Relaxed structures: Mg2Co3Ni3C2

One point defect at a time was put into Mg2Co3Ni3C2: Co-on-C antisite; Co-on-Mg antisite (next to 4 Co and 8 Ni); Co vacancy (site 1 of 2). The perfect cell has 40 atoms. Its lattice was held, and the atoms relaxed.

A neutral Co-on-Mg antisite (next to 4 Co and 8 Ni) in Mg2Co3Ni3C2 (P-4m2), 40-atom cell, spin-polarized, relaxed in PBEsol:
{"group": "I-4m2", "cell": {"a": 7.481, "c": 15.025}, "sites": [["C", "16j", 0.2488, 0.2496, 0.3747], ["Co", "2a", 0, 0, 0], ["Co", "8h", 0.2496, 0.2504, 0.25], ["Co", "8i", 0, 0.2301, 0.1225], ["Co", "8i", 0, 0.2502, 0.6278], ["Mg", "2b", 0, 0, 0.5], ["Mg", "2c", 0, 0.5, 0.25], ["Mg", "2d", 0, 0.5, 0.75], ["Mg", "4e", 0, 0, 0.251], ["Mg", "4f", 0, 0.5, 0.0017], ["Ni", "8g", 0.2389, 0.2389, 0], ["Ni", "8i", 0, 0.2473, 0.3716], ["Ni", "8i", 0, 0.2513, 0.8744]]}
